Relaxed structures: Mg2La2Ag3AuAl2

In Mg2La2Ag3AuAl2, every Al atom was replaced by Ga or In. Each began in the structure of Mg2La2Ag3AuAl2, and the atoms and the lattice relaxed within its symmetry.

Mg2La2Ag3AuAl2 (C2), relaxed in r2SCAN (our DFT code):
{"group": "C2", "cell": {"a": 6.134, "b": 11.909, "c": 6.151, "beta": 90.46}, "sites": [["Ag", "2a", 0, 0.3837, 0], ["Ag", "2b", 0, 0.1162, 0.5], ["Ag", "2b", 0, 0.8843, 0.5], ["Al", "4c", 0.2466, 0.7489, 0.2468], ["Au", "2a", 0, 0.6169, 0], ["La", "2a", 0, 0.0019, 0], ["La", "2b", 0, 0.5013, 0.5], ["Mg", "4c", 0.2493, 0.749, 0.7504]]}

Mg2La2Ag3AuAl2 (C2), relaxed in PBEsol (our DFT code):
{"group": "C2", "cell": {"a": 6.038, "b": 11.956, "c": 6.057, "beta": 90.48}, "sites": [["Ag", "2a", 0, 0.3852, 0], ["Ag", "2b", 0, 0.1142, 0.5], ["Ag", "2b", 0, 0.8862, 0.5], ["Al", "4c", 0.2471, 0.7493, 0.2472], ["Au", "2a", 0, 0.6143, 0], ["La", "2a", 0, 0.0018, 0], ["La", "2b", 0, 0.5014, 0.5], ["Mg", "4c", 0.2497, 0.7491, 0.7498]]}

Mg2La2Ag3AuAl2 (C2), relaxed in r2SCAN+SOC (our DFT code):
{"group": "C2", "cell": {"a": 6.142, "b": 11.869, "c": 6.146, "beta": 90.71}, "sites": [["Ag", "2a", 0, 0.3838, 0], ["Ag", "2b", 0, 0.1167, 0.5], ["Ag", "2b", 0, 0.8845, 0.5], ["Al", "4c", 0.2458, 0.7487, 0.246], ["Au", "2a", 0, 0.6169, 0], ["La", "2a", 0, 0.0024, 0], ["La", "2b", 0, 0.501, 0.5], ["Mg", "4c", 0.2488, 0.7486, 0.7508]]}

Mg2La2Ag3AuAl2 (C2), relaxed in TM (VASP):
{"group": "C2", "cell": {"a": 6.06, "b": 11.928, "c": 6.079, "beta": 90.47}, "sites": [["Ag", "2a", 0, 0.3852, 0], ["Ag", "2b", 0, 0.1145, 0.5], ["Ag", "2b", 0, 0.886, 0.5], ["Al", "4c", 0.247, 0.7493, 0.2471], ["Au", "2a", 0, 0.6147, 0], ["La", "2a", 0, 0.0017, 0], ["La", "2b", 0, 0.5012, 0.5], ["Mg", "4c", 0.2495, 0.7491, 0.75]]}

Mg2La2Ag3AuAl2 (C2), relaxed in HSE06 (our DFT code):
{"group": "C2", "cell": {"a": 6.136, "b": 12.026, "c": 6.161, "beta": 90.51}, "sites": [["Ag", "2a", 0, 0.3844, 0], ["Ag", "2b", 0, 0.116, 0.5], ["Ag", "2b", 0, 0.8848, 0.5], ["Al", "4c", 0.2458, 0.7487, 0.246], ["Au", "2a", 0, 0.6161, 0], ["La", "2a", 0, 0.0023, 0], ["La", "2b", 0, 0.5011, 0.5], ["Mg", "4c", 0.2491, 0.7489, 0.7507]]}

Mg2La2Ag3AuGa2 (C2), relaxed in PBEsol (our DFT code):
{"group": "C2", "cell": {"a": 5.919, "b": 12.365, "c": 5.94, "beta": 96.7}, "sites": [["Ag", "2a", 0, 0.615, 0], ["Ag", "2b", 0, 0.1118, 0.5], ["Ag", "2b", 0, 0.8903, 0.5], ["Au", "2a", 0, 0.3932, 0], ["Ga", "4c", 0.2498, 0.2613, 0.749], ["La", "2a", 0, 0.9911, 0], ["La", "2b", 0, 0.4916, 0.5], ["Mg", "4c", 0.2458, 0.2422, 0.2476]]}

Mg2La2Ag3AuGa2 (C2), relaxed in r2SCAN+SOC (our DFT code):
{"group": "C2", "cell": {"a": 6.022, "b": 12.269, "c": 6.034, "beta": 95.13}, "sites": [["Ag", "2a", 0, 0.6164, 0], ["Ag", "2b", 0, 0.113, 0.5], ["Ag", "2b", 0, 0.8875, 0.5], ["Au", "2a", 0, 0.391, 0], ["Ga", "4c", 0.2486, 0.2588, 0.7501], ["La", "2a", 0, 0.9916, 0], ["La", "2b", 0, 0.493, 0.5], ["Mg", "4c", 0.2444, 0.2449, 0.2466]]}

Mg2La2Ag3AuGa2 (C2), relaxed in HSE06 (our DFT code):
{"group": "C2", "cell": {"a": 6.007, "b": 12.491, "c": 6.049, "beta": 96.78}, "sites": [["Ag", "2a", 0, 0.6151, 0], ["Ag", "2b", 0, 0.1126, 0.5], ["Ag", "2b", 0, 0.889, 0.5], ["Au", "2a", 0, 0.3915, 0], ["Ga", "4c", 0.2488, 0.263, 0.7502], ["La", "2a", 0, 0.9907, 0], ["La", "2b", 0, 0.4912, 0.5], ["Mg", "4c", 0.2456, 0.242, 0.2471]]}

Mg2La2Ag3AuIn2 (C2), relaxed in PBEsol (our DFT code):
{"group": "C2", "cell": {"a": 6.02, "b": 12.692, "c": 6.06, "beta": 93.48}, "sites": [["Ag", "2a", 0, 0.6086, 0], ["Ag", "2b", 0, 0.1059, 0.5], ["Ag", "2b", 0, 0.8933, 0.5], ["Au", "2a", 0, 0.3958, 0], ["In", "4c", 0.2493, 0.7548, 0.2519], ["La", "2a", 0, 0.9963, 0], ["La", "2b", 0, 0.4967, 0.5], ["Mg", "4c", 0.2462, 0.2469, 0.2465]]}

Mg2La2Ag3AuIn2 (C2), relaxed in r2SCAN+SOC (our DFT code):
{"group": "C2", "cell": {"a": 6.09, "b": 12.743, "c": 6.131, "beta": 93.28}, "sites": [["Ag", "2a", 0, 0.609, 0], ["Ag", "2b", 0, 0.1065, 0.5], ["Ag", "2b", 0, 0.8924, 0.5], ["Au", "2a", 0, 0.3948, 0], ["In", "4c", 0.2495, 0.7543, 0.2515], ["La", "2a", 0, 0.9959, 0], ["La", "2b", 0, 0.4966, 0.5], ["Mg", "4c", 0.2451, 0.2481, 0.2455]]}

Mg2La2Ag3AuIn2 (C2), relaxed in HSE06 (our DFT code):
{"group": "C2", "cell": {"a": 6.1, "b": 12.883, "c": 6.143, "beta": 93.45}, "sites": [["Ag", "2a", 0, 0.6084, 0], ["Ag", "2b", 0, 0.1064, 0.5], ["Ag", "2b", 0, 0.8927, 0.5], ["Au", "2a", 0, 0.395, 0], ["In", "4c", 0.2498, 0.7551, 0.251], ["La", "2a", 0, 0.9961, 0], ["La", "2b", 0, 0.4967, 0.5], ["Mg", "4c", 0.2457, 0.2473, 0.2461]]}

Mg2La2Ag3AuIn2 (C2), held on the lattice of Mg2La2Ag3AuAl2, relaxed in r2SCAN (our DFT code):
{"group": "C2", "cell": {"a": 6.133, "b": 11.911, "c": 6.151, "beta": 90.51}, "sites": [["Ag", "2a", 0, 0.3869, 0], ["Ag", "2b", 0, 0.1112, 0.5], ["Ag", "2b", 0, 0.8902, 0.5], ["Au", "2a", 0, 0.609, 0], ["In", "4c", 0.2499, 0.7514, 0.2517], ["La", "2a", 0, 0.0025, 0], ["La", "2b", 0, 0.5011, 0.5], ["Mg", "4c", 0.2462, 0.7481, 0.7526]]}

Mg2La2Ag3AuIn2 (C2), held on the lattice of Mg2La2Ag3AuAl2, relaxed in PBEsol (our DFT code):
{"group": "C2", "cell": {"a": 6.038, "b": 11.956, "c": 6.057, "beta": 90.48}, "sites": [["Ag", "2a", 0, 0.3882, 0], ["Ag", "2b", 0, 0.1097, 0.5], ["Ag", "2b", 0, 0.8917, 0.5], ["Au", "2a", 0, 0.6073, 0], ["In", "4c", 0.2499, 0.7514, 0.2518], ["La", "2a", 0, 0.0023, 0], ["La", "2b", 0, 0.5013, 0.5], ["Mg", "4c", 0.2469, 0.7484, 0.7521]]}

Mg2La2Ag3AuIn2 (C2), held on the lattice of Mg2La2Ag3AuAl2, relaxed in r2SCAN+SOC (our DFT code):
{"group": "C2", "cell": {"a": 6.141, "b": 11.87, "c": 6.146, "beta": 90.63}, "sites": [["Ag", "2a", 0, 0.3866, 0], ["Ag", "2b", 0, 0.1117, 0.5], ["Ag", "2b", 0, 0.8902, 0.5], ["Au", "2a", 0, 0.609, 0], ["In", "4c", 0.2493, 0.7514, 0.2513], ["La", "2a", 0, 0.0031, 0], ["La", "2b", 0, 0.501, 0.5], ["Mg", "4c", 0.2456, 0.7478, 0.753]]}

Mg2La2Ag3AuIn2 (C2), held on the lattice of Mg2La2Ag3AuAl2, relaxed in TM (VASP):
{"group": "C2", "cell": {"a": 6.062, "b": 11.925, "c": 6.08, "beta": 90.46}, "sites": [["Ag", "2a", 0, 0.388, 0], ["Ag", "2b", 0, 0.1102, 0.5], ["Ag", "2b", 0, 0.8912, 0.5], ["Au", "2a", 0, 0.6079, 0], ["In", "4c", 0.2496, 0.7513, 0.2517], ["La", "2a", 0, 0.0023, 0], ["La", "2b", 0, 0.5011, 0.5], ["Mg", "4c", 0.2469, 0.7483, 0.7522]]}

Mg2La2Ag3AuIn2 (C2), held on the lattice of Mg2La2Ag3AuAl2, relaxed in HSE06 (our DFT code):
{"group": "C2", "cell": {"a": 6.138, "b": 12.019, "c": 6.163, "beta": 90.51}, "sites": [["Ag", "2a", 0, 0.3874, 0], ["Ag", "2b", 0, 0.1111, 0.5], ["Ag", "2b", 0, 0.8905, 0.5], ["Au", "2a", 0, 0.6086, 0], ["In", "4c", 0.2492, 0.7513, 0.251], ["La", "2a", 0, 0.0029, 0], ["La", "2b", 0, 0.5009, 0.5], ["Mg", "4c", 0.2462, 0.748, 0.7527]]}
